Crystal record: CsRbI2 (R-3m)

The starting structure is that of CsI (Fm-3m), with half of the Cs replaced by Rb in one ordered arrangement.

PBE: plane-wave DFT (GPAW), gave the structure
HSE06@PBE: hybrid DFT (GPAW), at the PBE geometry
MACE-MPA-0: machine-learned potential, relaxed for itself
SCAN: meta-GGA DFT (GPAW), at the PBE geometry

Computing times, on virtual CPUs of a shared server
Method | k-points | One run
PBE (GPAW) | 7×7×7 | 2.2 min on 2 CPUs
SCAN (GPAW) | 7×7×7 | 7.7 min on 2 CPUs
HSE06@PBE (GPAW) | 4×4×4 | 6.4 min on 2 CPUs
MACE-MPA-0 | n/a | under 1 s on 1 CPU
One run is the wall time to compute the 4-atom cell from scratch, at fixed geometry with those k-points, plus any analysis of its bands, orbitals and charges, which differs between methods.

Spin-orbit coupling is left out of the properties listed below, though the crystal holds I. The formation energy's elemental references include the I2 molecule.

The crystal is trigonal, R-3m (No. 166, hexagonal axes), with a = 5.417 Å, c = 26.607 Å. Its sites are Rb 3b (0, 0, 1/2); I 6c (0, 0, 0.2457); Cs 3a (0, 0, 0). Cs has 6 I at 3.90 Å; Rb has 6 I at 3.77 Å.

At 0 K, PBE finds no imaginary vibration at the zone centre.

Property | Method and value
Band gap (eV) | PBE gives 3.82, HSE06@PBE gives 4.70, SCAN gives 4.28
Formation energy (eV/atom) | PBE gives −1.656, MACE-MPA-0 gives −1.661
Volume per atom (Å³) | PBE gives 56.35, MACE-MPA-0 gives 55.23
Bulk modulus (GPa) | PBE gives 9, MACE-MPA-0 gives 10
Harmonic-mean electron mass (m_e) | PBE gives 0.354
Harmonic-mean hole mass (m_e) | PBE gives 1.29
Shear modulus (GPa) | PBE gives 4, MACE-MPA-0 gives 5
Highest TO phonon at Γ (cm⁻¹) | PBE gives 71, MACE-MPA-0 gives 71

In PBE the gap is direct; the valence edge is mainly I p; the conduction edge is mainly I s and Rb s.